Tetragonal La2Sc2SnSi from first principles

This crystal was built from La2Sc2GeSi (I4mm; itself made from LaScSi by substitution) by replacing Ge by Sn.

VASP relaxed the cell in PBEsol, with PBE PAW potentials (Si, Sc_sv, Sn_d, La), a 500 eV cutoff, Gaussian smearing of 0.1 eV. That geometry also served for r2SCAN (VASP). A copy was also relaxed with the machine-learned potential PET-OMAD-S.

Computing times, on virtual CPUs of a shared server
Method | k-points | One run
PBEsol (VASP) | 8×8×8 | 4.8 min on 1 CPU
r2SCAN (VASP) | 8×8×8 | 8.7 min on 2 CPUs
PET-OMAD-S | n/a | under 1 s on 1 CPU
One run is the wall time to compute the 6-atom cell from scratch, at fixed geometry with those k-points, plus any analysis of its bands, orbitals and charges, which differs between methods.

The density of states is a broadened average over interpolated bands, and can be 20% or more from the value at the Fermi level itself.

The crystal is tetragonal, I4mm (No. 107), with a = 4.399 Å, c = 16.312 Å. Its sites are Si 2a (0, 0, 0.8821); Sc 4b (0, 1/2, 0.4928); Sn 2a (0, 0, 0.1218); La 2a (0, 0, 0.3281), 2a (0, 0, 0.6824).

Method | Formation energy (eV/atom) | Volume per atom (Å³) | Bulk modulus (GPa) | Density of states at E_F (states/eV per atom)
PBEsol | −0.649 | 26.31 | n/a | 1.37
PET-OMAD-S | −0.624 | 26.24 | 61 | n/a
r2SCAN | n/a | n/a | n/a | 1.23

It has no band gap in PBEsol, and the states at the Fermi level are mainly Sc d and La d.

At 0 K, PET-OMAD-S finds it unstable, with imaginary vibration in a supercell of 24 atoms (down to 49i cm⁻¹).